Relaxed structures: FeOCl

Sheets with different numbers of (001) layers were taken from layered FeOCl, stacked as in the bulk. Each sheet stands free in vacuum, and its atoms and in-plane lattice relaxed.

FeOCl (Pmmn), spin-polarized, not the ground state, relaxed in rVV10 (our DFT code):
{"group": "Pmmn", "origin": 2, "cell": {"a": 3.319, "b": 3.725, "c": 7.797}, "sites": [["Cl", "2a", 0.25, 0.25, 0.6648], ["Fe", "2b", 0.25, 0.75, 0.1193], ["O", "2a", 0.25, 0.25, 0.0674]]}

FeOCl (Pmmn), spin-polarized, not the ground state, relaxed in optB88-vdW (SIESTA):
{"group": "Pmmn", "origin": 2, "cell": {"a": 3.302, "b": 3.764, "c": 7.852}, "sites": [["Cl", "2a", 0.25, 0.25, 0.6672], ["Fe", "2b", 0.25, 0.75, 0.1156], ["O", "2a", 0.25, 0.25, 0.0622]]}

A sheet of FeOCl (Pmmn), 1 layer, spin-polarized, not the ground state, relaxed in rVV10 (our DFT code):
6
Lattice="3.7341 0 0 0 3.3101 0 0 0 18.2225" pbc="T T F"
Cl 0 0 6.492
Fe 0 1.655 8.183
O 1.867 1.655 8.589
O 0 0 9.633
Fe 1.867 0 10.04
Cl 1.867 1.655 11.73

A sheet of FeOCl (Pmmn), 1 layer, spin-polarized, not the ground state, relaxed in optB88-vdW (SIESTA):
6
Lattice="3.763 0 0 0 3.2965 0 0 0 18.2225" pbc="T T F"
Cl 0 0 6.491
Fe 0 1.648 8.201
O 1.882 1.648 8.626
O 0 0 9.596
Fe 1.882 0 10.022
Cl 1.882 1.648 11.732

A sheet of FeOCl (Pmmn), 2 layers, spin-polarized, not the ground state, relaxed in rVV10 (our DFT code):
12
Lattice="3.7351 0 0 0 3.3139 0 0 0 26.0124" pbc="T T F"
Cl 0 0 6.487
Fe 0 1.657 8.177
O 1.868 1.657 8.583
O 0 0 9.628
Fe 1.868 0 10.028
Cl 1.868 1.657 11.715
Cl 0 0 14.297
Fe 0 1.657 15.984
O 1.868 1.657 16.384
O 0 0 17.429
Fe 1.868 0 17.836
Cl 1.868 1.657 19.525

A sheet of FeOCl (Pmmn), 2 layers, spin-polarized, not the ground state, relaxed in optB88-vdW (SIESTA):
12
Lattice="3.7661 0 0 0 3.2997 0 0 0 26.0124" pbc="T T F"
Cl 0 0 6.469
Fe 0 1.65 8.177
O 1.883 1.65 8.616
O 0 0 9.583
Fe 1.883 0 9.992
Cl 1.883 1.65 11.701
Cl 0 0 14.311
Fe 0 1.65 16.021
O 1.883 1.65 16.429
O 0 0 17.397
Fe 1.883 0 17.835
Cl 1.883 1.65 19.543

A sheet of FeOCl (Pmmn), 3 layers, spin-polarized, not the ground state, relaxed in rVV10 (our DFT code):
18
Lattice="3.7351 0 0 0 3.3152 0 0 0 33.8022" pbc="T T F"
Cl 0 0 6.487
Fe 0 1.658 8.176
O 1.868 1.658 8.582
O 0 0 9.627
Fe 1.868 0 10.027
Cl 1.868 1.658 11.714
Cl 0 0 14.291
Fe 0 1.658 15.978
O 1.868 1.658 16.377
O 0 0 17.426
Fe 1.868 0 17.825
Cl 1.868 1.658 19.511
Cl 0 0 22.088
Fe 0 1.658 23.775
O 1.868 1.658 24.175
O 0 0 25.22
Fe 1.868 0 25.626
Cl 1.868 1.658 27.316

A sheet of FeOCl (Pmmn), 3 layers, spin-polarized, not the ground state, relaxed in optB88-vdW (SIESTA):
18
Lattice="3.7614 0 0 0 3.3015 0 0 0 33.8022" pbc="T T F"
Cl 0 0 6.383
Fe 0 1.651 8.079
O 1.881 1.651 8.642
O 0 0 9.571
Fe 1.881 0 9.916
Cl 1.881 1.651 11.653
Cl 0 0 14.29
Fe 0 1.651 15.994
O 1.881 1.651 16.411
O 0 0 17.391
Fe 1.881 0 17.808
Cl 1.881 1.651 19.513
Cl 0 0 22.149
Fe 0 1.651 23.886
O 1.881 1.651 24.231
O 0 0 25.161
Fe 1.881 0 25.723
Cl 1.881 1.651 27.419
